Crystal record: Nb3VS10 (Pm)

This crystal was modelled from V2O5 (Pmmn) by replacing 75% of the V by Nb in an ordered pattern, then replacing O by S.

How was it computed?
The geometry is from r2SCAN (our DFT code, 500 eV cutoff) under symmetry constraints. Single-point runs followed with the hybrid HSE06 (VASP).

Computing times, on virtual CPUs of a shared AMD EPYC server
Method | k-points | One run
r2SCAN (our DFT code) | 5×2×5 | 1.7 min on 1 CPU
r2SCAN (VASP) | 5×2×5 | not given
LAK (VASP) | 5×2×5 | not given
TASK (VASP) | 5×2×5 | not given
HSE06 (VASP) | 3×1×3 | not given
HISS (our DFT code) | 4×1×4 | 2.5 min on 2 CPUs
One run is the wall time to compute the 14-atom cell from scratch, at fixed geometry with those k-points, plus any analysis of its bands, orbitals and charges, which differs between methods. Semilocal runs correct the energies, forces and stresses of HISS (our DFT code) for a coarse k-mesh, and a single run's time leaves them out.

The cell's proportions changed by 29% as it relaxed. The formation energy's elemental references include the S8 molecule.

Where are the atoms?
data_Nb3VS10
_symmetry_space_group_name_H-M 'Pm'
_symmetry_Int_Tables_number 6
_cell_length_a 6.147
_cell_length_b 4.493
_cell_length_c 14.375
_cell_angle_alpha 90
_cell_angle_beta 90.11
_cell_angle_gamma 90
loop_
_atom_site_label
_atom_site_fract_x
_atom_site_fract_y
_atom_site_fract_z
S1 0.9602 0.5 0.4913
S2 0.04 0 0.0011
S3 0.4454 0.5 0.6351
S4 0.5441 0 0.8591
S5 0.4343 0.5 0.3642
S6 0.5489 0 0.1499
S7 0.0414 0.5 0.1848
S8 0.0001 0 0.3234
S9 0.0362 0.5 0.8205
S10 0.9518 0 0.6734
Nb1 0.0995 0.5 0.6446
Nb2 0.8898 0 0.8493
V1 0.1119 0.5 0.3498
Nb3 0.8963 0 0.1537

What does the calculation predict?
Method | Band gap (eV) | Formation energy (eV/atom) | Volume per atom (Å³) | Harmonic-mean electron mass (m_e)
r2SCAN | 0.83 | −0.810 | 28.36 | 1.323
HSE06 | 1.44 | n/a | n/a | n/a

In r2SCAN the gap is indirect; the valence edge is mainly S p; the conduction edge is mainly V d and Nb d. PBEsol in the program VASP disagrees on the harmonic-mean electron mass, giving 0.883 m_e. The hybrid HISS in our DFT code disagrees on the harmonic-mean electron mass, giving 0.891 m_e.

What is known of its stability?
At 0 K, the machine-learned potential PET-MAD-S 1.6+D3(BJ) finds a vibration that is very soft or unstable.